Computed properties of K3Br2I (I4/mmm)

This crystal was modelled from Ag3Br2I (I4/mmm; itself made from AgBr by substitution) by replacing Ag by K.

How was it computed?
PBEsol: plane-wave DFT (VASP), gave the structure
HSE06@PBE: hybrid DFT (GPAW), at the PBEsol geometry
MACE-MPA-0: machine-learned potential, relaxed for itself

Computing times, on virtual CPUs of a shared server
Method | k-points | One run
PBEsol (VASP) | 9×9×9 | not given
HSE06@PBE (GPAW) | 5×5×5 | 11 min on 8 CPUs
MACE-MPA-0 | n/a | under 1 s on 1 CPU
One run is the wall time to compute the 6-atom cell from scratch, at fixed geometry with those k-points, plus any analysis of its bands, orbitals and charges, which differs between methods.

Spin-orbit coupling is left out of the properties listed below, though the crystal holds I. The formation energy's elemental references include the Br2 molecule and the I2 molecule.

Where are the atoms?
The crystal is tetragonal, I4/mmm (No. 139), with a = 4.765 Å, c = 20.113 Å. Its sites are Br 4e (0, 0, 0.1668); K 4e (0, 0, 0.3283), 2a (0, 0, 0); I 2b (0, 0, 1/2).

What is known of its stability?
At 0 K, MACE-MPA-0 finds no imaginary vibration in a supercell of 24 atoms.

What does the calculation predict?
Property | Method and value
Band gap (eV) | PBEsol gives 3.94, HSE06@PBE gives 5.01
Formation energy (eV/atom) | PBEsol gives −1.761, MACE-MPA-0 gives −1.788
Volume per atom (Å³) | PBEsol gives 38.06, MACE-MPA-0 gives 40.94
Bulk modulus (GPa) | MACE-MPA-0 gives 12
Harmonic-mean electron mass (m_e) | PBEsol gives 0.359
Harmonic-mean hole mass (m_e) | PBEsol gives 1.15

In PBEsol the gap is direct; the valence edge is mainly I p; the conduction edge is mainly K s, Br s and I s.